Relaxed structures: TiSnS4

In TiSnS4, a fraction x of the Ti atoms was replaced by Hf. Every composition used one cell of 12 atoms with 2 of these sites, and the atoms and the lattice relaxed.

HfTiSn2S8 (C2/m), relaxed in PBEsol (GPAW):
{"group": "C2/m", "cell": {"a": 12.313, "b": 7.287, "c": 7.04, "beta": 123.32}, "sites": [["Hf", "2d", 0, 0.5, 0.5], ["S", "4i", 0.2404, 0.5, 0.242], ["S", "4i", 0.2499, 0, 0.2543], ["S", "8j", 0.0036, 0.2611, 0.2441], ["Sn", "4e", 0.25, 0.25, 0], ["Ti", "2b", 0, 0.5, 0]]}
